Relaxed structures: Na2PbMnBr6

One point defect at a time was put into Na2PbMnBr6: Na vacancy (site 1 of 2); Br vacancy (site 1 of 2); Pb-on-Br antisite (site 2 of 2). The perfect cell has 30 atoms. Its lattice was held, and the atoms relaxed.

A neutral Na vacancy (site 1 of 2) in Na2PbMnBr6 (R3), 30-atom cell, spin-polarized, relaxed in r2SCAN:
29
Lattice="-7.2933 0 0 -3.6467 -6.3162 0 0 0 19.7228" pbc="T T T"
Br -2.564 -3.923 1.144
Br -5.762 -2.135 1.144
Br -2.614 -0.259 1.144
Pb -7.293 -4.211 2.532
Na -3.647 -2.105 3.348
Br -8.688 -6.125 4.623
Br -4.938 -4.462 4.623
Br -8.254 -2.046 4.623
Mn 0 0 6.032
Na -7.293 -4.211 6.482
Br -2.615 -4.453 7.778
Br -6.195 -1.825 7.778
Br -2.129 -0.039 7.778
Pb -3.647 -2.105 9.308
Na 0 0 10
Br -8.263 -6.253 11.305
Br -5.04 -4.029 11.305
Br -8.577 -2.35 11.305
Mn -7.293 -4.211 12.749
Na -3.647 -2.105 13.253
Br -6.096 -5.997 14.412
Br -9.438 -4.354 14.412
Br -6.345 -2.281 14.412
Pb 0 0 16.195
Na -7.293 -4.211 16.542
Br -4.657 -4.033 17.836
Br -1.472 -2.016 17.836
Br -4.811 -0.267 17.836
Mn -3.647 -2.105 19.302

A neutral Na vacancy (site 1 of 2) in Na2PbMnBr6 (R3), 30-atom cell, spin-polarized, relaxed in PBEsol:
29
Lattice="-7.2606 0 0 -3.6303 -6.2879 0 0 0 19.4084" pbc="T T T"
Br -2.554 -3.872 1.101
Br -5.707 -2.14 1.101
Br -2.63 -0.276 1.101
Pb -7.261 -4.192 2.496
Na -3.63 -2.096 3.326
Br -8.684 -6.059 4.535
Br -4.932 -4.491 4.535
Br -8.165 -2.026 4.535
Mn 0 0 5.929
Na -7.261 -4.192 6.419
Br -2.656 -4.435 7.63
Br -6.143 -1.771 7.63
Br -2.092 -0.082 7.63
Pb -3.63 -2.096 9.171
Na 0 0 9.877
Br -8.179 -6.211 11.126
Br -5.052 -3.978 11.126
Br -8.55 -2.387 11.126
Mn -7.261 -4.192 12.553
Na -3.63 -2.096 13.096
Br -6.045 -5.926 14.166
Br -9.37 -4.378 14.166
Br -6.366 -2.272 14.166
Pb 0 0 15.94
Na -7.261 -4.192 16.325
Br -4.593 -3.985 17.552
Br -1.513 -1.985 17.552
Br -4.785 -0.318 17.552
Mn -3.63 -2.096 19.003

A neutral Br vacancy (site 1 of 2) in Na2PbMnBr6 (R3), 30-atom cell, spin-polarized, relaxed in r2SCAN:
29
Lattice="-7.2933 0 0 -3.6467 -6.3162 0 0 0 19.7228" pbc="T T T"
Na -3.656 -6.308 0.007
Br -2.564 -3.927 1.182
Br -5.794 -2.126 1.193
Br -2.6 -0.241 1.204
Pb -7.305 -4.212 2.773
Na -3.656 -2.147 3.401
Br -8.703 -6.211 4.588
Br -4.949 -4.459 4.657
Br -8.321 -2.068 4.68
Mn -7.289 -0.016 6.133
Na -7.384 -4.304 6.533
Br -9.922 -4.612 7.772
Br -6.264 -1.964 7.77
Br -2.228 -0.069 7.785
Pb -3.889 -1.877 9.442
Na -0.094 -0.058 9.786
Br -5.007 -4.166 11.329
Br -8.433 -2.418 11.273
Mn -7.073 -3.914 12.871
Na -3.493 -2.176 13.023
Br -6.251 -6.047 14.288
Br -9.322 -4.216 14.365
Br -5.988 -2.261 14.527
Pb -3.672 -6.233 15.907
Na -7.304 -4.193 16.604
Br -4.663 -4.129 17.824
Br -1.403 -1.899 17.771
Br -4.953 -0.181 17.818
Mn -3.657 -2.071 19.285

A neutral Br vacancy (site 1 of 2) in Na2PbMnBr6 (R3), 30-atom cell, spin-polarized, relaxed in PBEsol:
29
Lattice="-7.2606 0 0 -3.6303 -6.2879 0 0 0 19.4084" pbc="T T T"
Na -3.637 -6.276 0.044
Br -2.534 -3.868 1.165
Br -5.739 -2.135 1.18
Br -2.628 -0.235 1.177
Pb -7.269 -4.174 2.729
Na -3.631 -2.102 3.396
Br -8.685 -6.115 4.561
Br -4.929 -4.439 4.61
Br -8.225 -2.018 4.61
Mn -3.625 -6.261 6.029
Na -7.347 -4.227 6.488
Br -2.199 -0.114 7.626
Br -2.698 -4.514 7.677
Br -6.184 -1.848 7.653
Pb -3.768 -1.976 9.247
Na -0.135 -0.068 9.686
Br -8.441 -2.494 11.034
Br -5.025 -4.103 11.099
Mn -7.072 -3.942 12.63
Na -3.483 -2.193 12.881
Br -6.165 -6.009 14.005
Br -9.261 -4.31 14.066
Br -6.04 -2.268 14.254
Pb -3.66 -6.227 15.666
Na -7.268 -4.196 16.341
Br -4.607 -4.096 17.542
Br -1.426 -1.89 17.489
Br -4.927 -0.232 17.533
Mn -3.639 -2.063 18.974

A neutral Pb-on-Br antisite (site 2 of 2) in Na2PbMnBr6 (R3), 30-atom cell, spin-polarized, relaxed in r2SCAN:
30
Lattice="-7.2933 0 0 -3.6467 -6.3162 0 0 0 19.7228" pbc="T T T"
Br -5.855 -2.044 1.06
Br -2.681 -3.857 1.197
Br -2.623 -0.149 1.195
Pb -7.439 -4.061 2.646
Na -3.9 -1.944 3.244
Br -9.066 -6.001 4.285
Br -1.338 -1.998 4.468
Br -5.182 -3.97 4.948
Mn -4.029 -6.282 5.938
Na -7.824 -4.483 6.379
Pb -6.037 -1.943 7.364
Br -2.425 -0.1 7.517
Br -10.06 -4.976 7.918
Pb -3.539 -2.373 9.104
Br -4.385 -0.032 11.177
Br -4.771 -4.172 11.333
Br -8.186 -2.415 11.306
Na -6.974 -0.093 12.308
Mn -7.062 -4.331 12.529
Na -3.391 -2.148 12.977
Br -5.971 -6.08 14.339
Br -9.296 -4.374 14.3
Br -6.047 -2.233 14.404
Pb -10.791 -6.307 16.039
Na -7.176 -4.142 16.405
Br -4.618 -4.043 17.779
Br -1.317 -1.961 17.835
Br -4.781 -0.02 17.872
Mn -3.627 -2.002 19.214
Na -3.708 -6.212 19.689

A neutral Pb-on-Br antisite (site 2 of 2) in Na2PbMnBr6 (R3), 30-atom cell, spin-polarized, relaxed in PBEsol:
30
Lattice="-7.2606 0 0 -3.6303 -6.2879 0 0 0 19.4084" pbc="T T T"
Na -3.607 -6.209 0.073
Br -5.76 -2.17 1.085
Br -2.513 -3.8 1.179
Br -2.622 -0.171 1.197
Pb -7.293 -4.068 2.738
Na -3.916 -1.858 3.355
Br -9.298 -5.924 4.25
Br -1.242 -1.948 4.36
Br -5.233 -3.757 5.118
Mn -0.409 -0.056 5.958
Na -8.237 -4.336 6.325
Br -2.776 -0.151 6.969
Pb -6.391 -2.097 7.519
Br -3.053 -5.188 7.979
Pb -3.581 -2.242 8.823
Br -8.055 -2.447 10.93
Br -4.175 -0.007 10.91
Br -4.67 -4.049 11.113
Na -6.842 -0.083 11.932
Mn -6.931 -4.241 12.286
Na -3.25 -2.112 12.755
Br -5.821 -5.995 14.042
Br -9.119 -4.397 13.974
Br -6.012 -2.229 14.086
Pb -10.662 -6.276 15.753
Na -7.069 -4.143 16.178
Br -4.464 -4.03 17.498
Br -1.252 -1.905 17.539
Br -4.707 -0.114 17.61
Mn -3.511 -2.029 18.937
